Relaxed structures: Ag2In

Biaxial strain was applied to Ag2In in the (001) plane. Positive strain is tensile. Indices refer to the conventional cell of the ordered crystal (Cm). The atoms and the rest of the lattice relaxed, so that the only stress is the imposed one.

Ag2In (Cm), relaxed in r2SCAN (VASP):
{"group": "Cm", "cell": {"a": 14.462, "b": 3.152, "c": 5.034, "beta": 95.26}, "sites": [["Ag", "2a", 0.0009, 0, 0.9939], ["Ag", "2a", 0.1641, 0.5, 0.908], ["Ag", "2a", 0.1695, 0, 0.4094], ["Ag", "2a", 0.3324, 0.5, 0.602], ["In", "2a", 0.0046, 0.5, 0.496], ["In", "2a", 0.3285, 0, 0.0907]]}

Ag2In (Cm), relaxed in PBE (VASP):
{"group": "Cm", "cell": {"a": 14.608, "b": 3.193, "c": 5.094, "beta": 94.95}, "sites": [["Ag", "2a", 0.1676, 0, 0.4007], ["Ag", "2a", 0.33, 0.5, 0.5916], ["Ag", "2a", 0.3364, 0, 0.0936], ["Ag", "2a", 0.499, 0.5, 0.0015], ["In", "2a", 0.1717, 0.5, 0.9123], ["In", "2a", 0.4953, 0, 0.5003]]}

Ag2In (Cm), relaxed in LDA (SIESTA):
{"group": "Cm", "cell": {"a": 14.195, "b": 3.088, "c": 4.925, "beta": 94.73}, "sites": [["Ag", "2a", 0.1678, 0, 0.4036], ["Ag", "2a", 0.3297, 0.5, 0.586], ["Ag", "2a", 0.3368, 0, 0.0881], ["Ag", "2a", 0.4989, 0.5, 0.0047], ["In", "2a", 0.1714, 0.5, 0.9141], ["In", "2a", 0.4955, 0, 0.5035]]}

Ag2In (Cm), -2.4% biaxial strain in the (001) plane, relaxed in r2SCAN (VASP):
{"group": "Cm", "cell": {"a": 14.117, "b": 3.076, "c": 5.193, "beta": 95.82}, "sites": [["Ag", "2a", 0.0011, 0, 0.0032], ["Ag", "2a", 0.1648, 0.5, 0.8934], ["Ag", "2a", 0.1688, 0, 0.3946], ["Ag", "2a", 0.3324, 0.5, 0.6073], ["In", "2a", 0.004, 0.5, 0.5053], ["In", "2a", 0.3289, 0, 0.0961]]}

Ag2In (Cm), -2.4% biaxial strain in the (001) plane, relaxed in PBE (VASP):
{"group": "Cm", "cell": {"a": 14.258, "b": 3.116, "c": 5.246, "beta": 95.51}, "sites": [["Ag", "2a", 0.1678, 0, 0.3951], ["Ag", "2a", 0.3309, 0.5, 0.6052], ["Ag", "2a", 0.3354, 0, 0.1067], ["Ag", "2a", 0.4987, 0.5, 0.9941], ["In", "2a", 0.1711, 0.5, 0.9065], ["In", "2a", 0.496, 0, 0.4924]]}

Ag2In (Cm), -2.4% biaxial strain in the (001) plane, relaxed in LDA (SIESTA):
{"group": "Cm", "cell": {"a": 13.857, "b": 3.014, "c": 5.083, "beta": 95.51}, "sites": [["Ag", "2a", 0.1683, 0, 0.3954], ["Ag", "2a", 0.3307, 0.5, 0.6039], ["Ag", "2a", 0.3357, 0, 0.1055], ["Ag", "2a", 0.4982, 0.5, 0.9949], ["In", "2a", 0.1707, 0.5, 0.9069], ["In", "2a", 0.4965, 0, 0.4935]]}

Ag2In (Cm), -1.2% biaxial strain in the (001) plane, relaxed in r2SCAN (VASP):
{"group": "Cm", "cell": {"a": 14.29, "b": 3.114, "c": 5.11, "beta": 95.52}, "sites": [["Ag", "2a", 0.1677, 0, 0.3952], ["Ag", "2a", 0.3309, 0.5, 0.5985], ["Ag", "2a", 0.3354, 0, 0.1], ["Ag", "2a", 0.4989, 0.5, 0.0009], ["In", "2a", 0.1713, 0.5, 0.9064], ["In", "2a", 0.4958, 0, 0.499]]}

Ag2In (Cm), -1.2% biaxial strain in the (001) plane, relaxed in PBE (VASP):
{"group": "Cm", "cell": {"a": 14.433, "b": 3.154, "c": 5.169, "beta": 95.21}, "sites": [["Ag", "2a", 0.0013, 0, 0.003], ["Ag", "2a", 0.1642, 0.5, 0.8989], ["Ag", "2a", 0.1694, 0, 0.4008], ["Ag", "2a", 0.3322, 0.5, 0.6022], ["In", "2a", 0.0042, 0.5, 0.5043], ["In", "2a", 0.3287, 0, 0.0908]]}

Ag2In (Cm), -1.2% biaxial strain in the (001) plane, relaxed in LDA (SIESTA):
{"group": "Cm", "cell": {"a": 14.026, "b": 3.051, "c": 5.002, "beta": 95.08}, "sites": [["Ag", "2a", 0.0016, 0, 0.0015], ["Ag", "2a", 0.1639, 0.5, 0.9021], ["Ag", "2a", 0.1697, 0, 0.4042], ["Ag", "2a", 0.3319, 0.5, 0.6003], ["In", "2a", 0.0039, 0.5, 0.5026], ["In", "2a", 0.329, 0, 0.0894]]}

Ag2In (Cm), +1.2% biaxial strain in the (001) plane, relaxed in r2SCAN (VASP):
{"group": "Cm", "cell": {"a": 14.637, "b": 3.19, "c": 4.976, "beta": 95.56}, "sites": [["Ag", "2a", 0.0011, 0, 0.9911], ["Ag", "2a", 0.1636, 0.5, 0.9127], ["Ag", "2a", 0.17, 0, 0.4138], ["Ag", "2a", 0.3322, 0.5, 0.6005], ["In", "2a", 0.0052, 0.5, 0.4931], ["In", "2a", 0.3279, 0, 0.0889]]}

Ag2In (Cm), +1.2% biaxial strain in the (001) plane, relaxed in PBE (VASP):
{"group": "Cm", "cell": {"a": 14.783, "b": 3.231, "c": 5.034, "beta": 95.1}, "sites": [["Ag", "2a", 0.1676, 0, 0.4025], ["Ag", "2a", 0.3295, 0.5, 0.5866], ["Ag", "2a", 0.337, 0, 0.0885], ["Ag", "2a", 0.4991, 0.5, 0.0046], ["In", "2a", 0.1723, 0.5, 0.9144], ["In", "2a", 0.4946, 0, 0.5033]]}

Ag2In (Cm), +1.2% biaxial strain in the (001) plane, relaxed in LDA (SIESTA):
{"group": "Cm", "cell": {"a": 14.366, "b": 3.125, "c": 4.863, "beta": 94.81}, "sites": [["Ag", "2a", 0.0007, 0, 0.9921], ["Ag", "2a", 0.1625, 0.5, 0.9185], ["Ag", "2a", 0.1711, 0, 0.4208], ["Ag", "2a", 0.3325, 0.5, 0.5928], ["In", "2a", 0.0054, 0.5, 0.4931], ["In", "2a", 0.3278, 0, 0.0826]]}

Ag2In (Cm), +2.4% biaxial strain in the (001) plane, relaxed in r2SCAN (VASP):
{"group": "Cm", "cell": {"a": 14.811, "b": 3.228, "c": 4.922, "beta": 96.16}, "sites": [["Ag", "2a", 0.0013, 0, 0.989], ["Ag", "2a", 0.1631, 0.5, 0.9171], ["Ag", "2a", 0.1704, 0, 0.4181], ["Ag", "2a", 0.3321, 0.5, 0.5984], ["In", "2a", 0.0059, 0.5, 0.4908], ["In", "2a", 0.3271, 0, 0.0865]]}

Ag2In (Cm), +2.4% biaxial strain in the (001) plane, relaxed in PBE (VASP):
{"group": "Cm", "cell": {"a": 14.958, "b": 3.269, "c": 4.973, "beta": 95.23}, "sites": [["Ag", "2a", 0.0005, 0, 0.9926], ["Ag", "2a", 0.1619, 0.5, 0.9181], ["Ag", "2a", 0.1716, 0, 0.4203], ["Ag", "2a", 0.3328, 0.5, 0.5937], ["In", "2a", 0.0065, 0.5, 0.4936], ["In", "2a", 0.3267, 0, 0.0816]]}

Ag2In (Cm), +2.4% biaxial strain in the (001) plane, other dimensions held, relaxed in r2SCAN (VASP):
{"group": "Cm", "cell": {"a": 14.81, "b": 3.228, "c": 5.035, "beta": 95.36}, "sites": [["Ag", "2a", 0.0016, 0, 0.99], ["Ag", "2a", 0.1634, 0.5, 0.9105], ["Ag", "2a", 0.1702, 0, 0.4118], ["Ag", "2a", 0.3315, 0.5, 0.6042], ["In", "2a", 0.0054, 0.5, 0.4923], ["In", "2a", 0.3279, 0, 0.0913]]}

Ag2In (Cm), +2.4% biaxial strain in the (001) plane, other dimensions held, relaxed in PBE (VASP):
{"group": "Cm", "cell": {"a": 14.958, "b": 3.269, "c": 5.095, "beta": 95.06}, "sites": [["Ag", "2a", 0.0016, 0, 0.9959], ["Ag", "2a", 0.1628, 0.5, 0.9092], ["Ag", "2a", 0.1708, 0, 0.4113], ["Ag", "2a", 0.3316, 0.5, 0.5999], ["In", "2a", 0.0055, 0.5, 0.4971], ["In", "2a", 0.3277, 0, 0.0866]]}

Ag2In (Cm), +2.4% biaxial strain in the (001) plane, other dimensions held, relaxed in LDA (SIESTA):
{"group": "Cm", "cell": {"a": 14.537, "b": 3.162, "c": 4.925, "beta": 94.84}, "sites": [["Ag", "2a", 0.0014, 0, 0.9926], ["Ag", "2a", 0.1623, 0.5, 0.9158], ["Ag", "2a", 0.1712, 0, 0.4181], ["Ag", "2a", 0.3318, 0.5, 0.5955], ["In", "2a", 0.0053, 0.5, 0.4939], ["In", "2a", 0.328, 0, 0.084]]}
